Crystal record: LaMnMg2 (P4/mmm)

This crystal was modelled from LaMnAl2 (P4/mmm; itself made from MnZn by substitution) by replacing Al by Mg.

The geometry is from PBEsol (VASP, 500 eV cutoff) under symmetry constraints. Single-point runs followed with LAK (VASP). Values from the machine-learned potential MACE-MPA-0 follow a separate relaxation.

Computing times, on virtual CPUs of a shared server
Method | k-points | One run
PBEsol (VASP) | 12×12×5 | 3.8 min on 4 CPUs
LAK (VASP) | 12×12×5 | 44 min on 1 CPU
MACE-MPA-0 | n/a | under 1 s on 1 CPU
One run is the wall time to compute the 4-atom cell from scratch, at fixed geometry with those k-points, plus any analysis of its bands, orbitals and charges, which differs between methods.

The density of states is a broadened average over interpolated bands, and can be 20% or more from the value at the Fermi level itself. The formation energy's elemental references include antiferromagnetic fcc Mn. The Fermi velocity is from interpolated bands, which at times puts it 10 to 20% too low. Bulk LaMnMg2 was computed with parallel spins. At its relaxed geometry under PBEsol, one antiparallel start ends within 15 meV per magnetic atom, so the true order is left open.

The crystal is tetragonal (P4/mmm). Its primitive cell in JSON:
{"lattice_angstrom": [[3.315, 0.0, 0.0], [0.0, 3.315, 0.0], [0.0, 0.0, 8.227]], "species": ["Mg", "Mg", "Mn", "La"], "fractional": [[0.5, 0.5, 0.3094], [0.5, 0.5, 0.6906], [0.0, 0.0, 0.5], [0.0, 0.0, 0.0]]}

Property | Method and value
Formation energy (eV/atom) | PBEsol gives 0.217, MACE-MPA-0 gives 0.143
Spin moment per atom (μB) | PBEsol gives 0.90, LAK gives 1.04
Volume per atom (Å³) | PBEsol gives 22.60, MACE-MPA-0 gives 23.48
Bulk modulus (GPa) | MACE-MPA-0 gives 32
Density of states at E_F (states/eV per atom) | PBEsol gives 1.03, LAK gives 0.85
Mean Fermi velocity (10⁵ m/s) | PBEsol gives 3.3, LAK gives 4.0

It has no band gap in PBEsol, and the states at the Fermi level are mainly Mn d and La d.

At 0 K, MACE-MPA-0 finds it unstable, with imaginary vibration in a supercell of 64 atoms (down to 46i cm⁻¹). In PBEsol it is unstable against its elements.